Computed properties of PtNi2B (Cmcm)

The starting structure is a calculated one from the Open Quantum Materials Database.

Our DFT code relaxed the cell in r2SCAN, with our DFT code's soft PAW datasets, plane waves to 500 eV, Gaussian smearing of 0.1 eV. That geometry also served for the hybrid HSE06 (our DFT code). A copy was also relaxed with PBEsol (our DFT code) and the machine-learned potential PET-OMat-S.

Computing times, on virtual CPUs of a shared AMD EPYC server
Method | k-points | One run
r2SCAN (our DFT code) | 14×14×6 | 2 min on 1 CPU
r2SCAN (VASP) | 14×14×6 | not given
PBEsol (our DFT code) | 14×14×6 | 88 s on 1 CPU
MS0 (VASP) | 14×14×6 | not given
r2SCAN+rVV10 (our DFT code) | 14×14×6 | 97 s on 1 CPU
HSE06 (our DFT code) | 13×13×6 | 1.7 min on 12 CPUs
PET-OMat-S | n/a | under 1 s on 1 CPU
One run is the wall time to compute the 8-atom cell from scratch, at fixed geometry with those k-points, plus any analysis of its bands, orbitals and charges, which differs between methods.

The properties listed below are for a state with no moment on Ni. HSE06 tends to make a metal's bands too wide and its moments too large, so a GGA is often nearer to measurement. The density of states is a broadened average over interpolated bands, and can be 20% or more from the value at the Fermi level itself.

data_PtNi2B
_symmetry_space_group_name_H-M 'Cmcm'
_symmetry_Int_Tables_number 63
_cell_length_a 2.836
_cell_length_b 8.363
_cell_length_c 7.041
_cell_angle_alpha 90
_cell_angle_beta 90
_cell_angle_gamma 90
loop_
_atom_site_label
_atom_site_fract_x
_atom_site_fract_y
_atom_site_fract_z
B1 0 0.2798 0.25
Ni1 0 0.1427 0.5684
Pt1 0 0.5767 0.25

Property | r2SCAN | HSE06 | PBEsol | PET-OMat-S
Formation energy (eV/atom) | −0.241 | n/a | −0.283 | −0.248
Volume per atom (Å³) | 10.44 | n/a | 10.33 | 10.69
Bulk modulus (GPa) | n/a | n/a | 254 | 221
Density of states at E_F (states/eV per atom) | 0.53 | 0.31 | 0.57 | n/a
Shear modulus (GPa) | n/a | n/a | 67 | 57
Debye temperature from elasticity (K) | n/a | n/a | 352 | 326
Highest phonon at Γ (cm⁻¹) | n/a | n/a | 577 | 552

It has no band gap in r2SCAN, and the states at the Fermi level are mainly Ni d. It has none in HSE06 either.

At 0 K, PBEsol finds no imaginary vibration at the zone centre.